Relaxed structures: FePdMn2N

In FePdMn2N, every Fe atom was replaced by Cr or Ga. Each began in the structure of FePdMn2N, and the atoms and the lattice relaxed within its symmetry.

FePdMn2N (P4/mmm), spin-polarized, relaxed in LDA (Quantum ESPRESSO) (doubtful):
{"group": "P4/mmm", "cell": {"a": 3.741, "c": 3.74}, "sites": [["Fe", "1a", 0, 0, 0], ["Mn", "2e", 0, 0.5, 0.5], ["N", "1b", 0, 0, 0.5], ["Pd", "1c", 0.5, 0.5, 0]]}

FePdMn2N (P4/mmm), spin-polarized, relaxed in MS-PBEl (VASP) (doubtful):
{"group": "P4/mmm", "cell": {"a": 3.969, "c": 3.888}, "sites": [["Fe", "1a", 0, 0, 0], ["Mn", "2e", 0, 0.5, 0.5], ["N", "1b", 0, 0, 0.5], ["Pd", "1c", 0.5, 0.5, 0]]}

FePdMn2N (P4/mmm), spin-polarized, relaxed in rSCAN (GPAW) (doubtful):
{"group": "P4/mmm", "cell": {"a": 3.99, "c": 3.889}, "sites": [["Fe", "1a", 0, 0, 0], ["Mn", "2e", 0, 0.5, 0.5], ["N", "1b", 0, 0, 0.5], ["Pd", "1c", 0.5, 0.5, 0]]}

GaPdMn2N (P4/mmm), spin-polarized, not the ground state, relaxed in LDA (Quantum ESPRESSO):
{"group": "P4/mmm", "cell": {"a": 3.637, "c": 4.371}, "sites": [["Ga", "1a", 0, 0, 0], ["Mn", "2e", 0, 0.5, 0.5], ["N", "1b", 0, 0, 0.5], ["Pd", "1c", 0.5, 0.5, 0]]}

GaPdMn2N (P4/mmm), spin-polarized, not the ground state, relaxed in MS-PBEl (VASP) (doubtful):
{"group": "P4/mmm", "cell": {"a": 3.887, "c": 4.287}, "sites": [["Ga", "1a", 0, 0, 0], ["Mn", "2e", 0, 0.5, 0.5], ["N", "1b", 0, 0, 0.5], ["Pd", "1c", 0.5, 0.5, 0]]}

GaPdMn2N (P4/mmm), spin-polarized, not the ground state, relaxed in rSCAN (GPAW) (doubtful):
{"group": "P4/mmm", "cell": {"a": 3.901, "c": 4.343}, "sites": [["Ga", "1a", 0, 0, 0], ["Mn", "2e", 0, 0.5, 0.5], ["N", "1b", 0, 0, 0.5], ["Pd", "1c", 0.5, 0.5, 0]]}

GaPdMn2N (P4/mmm), held on the lattice of FePdMn2N, spin-polarized, relaxed in PBEsol (VASP) (doubtful):
{"group": "P4/mmm", "cell": {"a": 3.859, "c": 3.755}, "sites": [["Ga", "1a", 0, 0, 0], ["Mn", "2e", 0, 0.5, 0.5], ["N", "1b", 0, 0, 0.5], ["Pd", "1c", 0.5, 0.5, 0]]}
